Relaxed structures: MgZn3S4

In MgZn3S4, one Mg atom in 4 was replaced by Li or In. All runs used one cell of 32 atoms, in which the atoms and the lattice relaxed.

Li substituting for Mg in MgZn3S4 (Pmm2), 1 in 4, relaxed in r2SCAN (VASP):
{"group": "Fmm2", "cell": {"a": 15.334, "b": 15.392, "c": 10.9}, "sites": [["Li", "4a", 0, 0, 0.3745], ["Mg", "4a", 0, 0, 0.8741], ["Mg", "8d", 0.2469, 0, 0.373], ["S", "8c", 0, 0.1268, 0.5019], ["S", "8c", 0, 0.1294, 0.0024], ["S", "8d", 0.1219, 0, 0.2416], ["S", "8d", 0.1258, 0, 0.741], ["S", "16e", 0.1249, 0.2497, 0.2524], ["S", "16e", 0.2499, 0.1289, 0.5033], ["Zn", "8b", 0.25, 0.25, 0.376], ["Zn", "8c", 0, 0.2473, 0.3776], ["Zn", "16e", 0.1231, 0.1276, 0.6236], ["Zn", "16e", 0.1246, 0.1254, 0.1268]]}

Li substituting for Mg in MgZn3S4 (Pmm2), 1 in 4, relaxed in PBEsol (VASP):
{"group": "Fmm2", "cell": {"a": 15.251, "b": 15.323, "c": 10.856}, "sites": [["Li", "4a", 0, 0, 0.375], ["Mg", "4a", 0, 0, 0.8744], ["Mg", "8d", 0.2465, 0, 0.373], ["S", "8c", 0, 0.1265, 0.5016], ["S", "8c", 0, 0.1301, 0.0029], ["S", "8d", 0.1209, 0, 0.2409], ["S", "8d", 0.126, 0, 0.7397], ["S", "16e", 0.1248, 0.2497, 0.2526], ["S", "16e", 0.2498, 0.1294, 0.5038], ["Zn", "8b", 0.25, 0.25, 0.3759], ["Zn", "8c", 0, 0.2472, 0.3776], ["Zn", "16e", 0.123, 0.128, 0.6237], ["Zn", "16e", 0.1247, 0.1257, 0.1268]]}

In substituting for Mg in MgZn3S4 (Pmm2), 1 in 4, spin-polarized, relaxed in r2SCAN (VASP):
{"group": "Fmm2", "cell": {"a": 15.449, "b": 15.606, "c": 10.999}, "sites": [["In", "4a", 0, 0, 0.382], ["Mg", "4a", 0, 0, 0.8721], ["Mg", "8d", 0.249, 0, 0.8744], ["S", "8c", 0, 0.1264, 0.0017], ["S", "8c", 0, 0.1416, 0.514], ["S", "8d", 0.1248, 0, 0.7389], ["S", "8d", 0.1309, 0, 0.2317], ["S", "16e", 0.1257, 0.2487, 0.2537], ["S", "16e", 0.2494, 0.129, 0.5014], ["Zn", "8b", 0.25, 0.25, 0.3767], ["Zn", "8c", 0, 0.2465, 0.8748], ["Zn", "16e", 0.1254, 0.1293, 0.1222], ["Zn", "16e", 0.1271, 0.1295, 0.6281]]}

In substituting for Mg in MgZn3S4 (Pmm2), 1 in 4, spin-polarized, relaxed in PBEsol (VASP):
{"group": "Fmm2", "cell": {"a": 15.37, "b": 15.514, "c": 10.954}, "sites": [["In", "4a", 0, 0, 0.3807], ["Mg", "4a", 0, 0, 0.8725], ["Mg", "8d", 0.249, 0, 0.875], ["S", "8c", 0, 0.1273, 0.0026], ["S", "8c", 0, 0.1405, 0.5134], ["S", "8d", 0.1249, 0, 0.7379], ["S", "8d", 0.1308, 0, 0.2309], ["S", "16e", 0.1256, 0.2489, 0.2538], ["S", "16e", 0.2494, 0.1297, 0.5021], ["Zn", "8b", 0.25, 0.25, 0.3764], ["Zn", "8c", 0, 0.2466, 0.8746], ["Zn", "16e", 0.1254, 0.1296, 0.1226], ["Zn", "16e", 0.127, 0.1294, 0.6279]]}
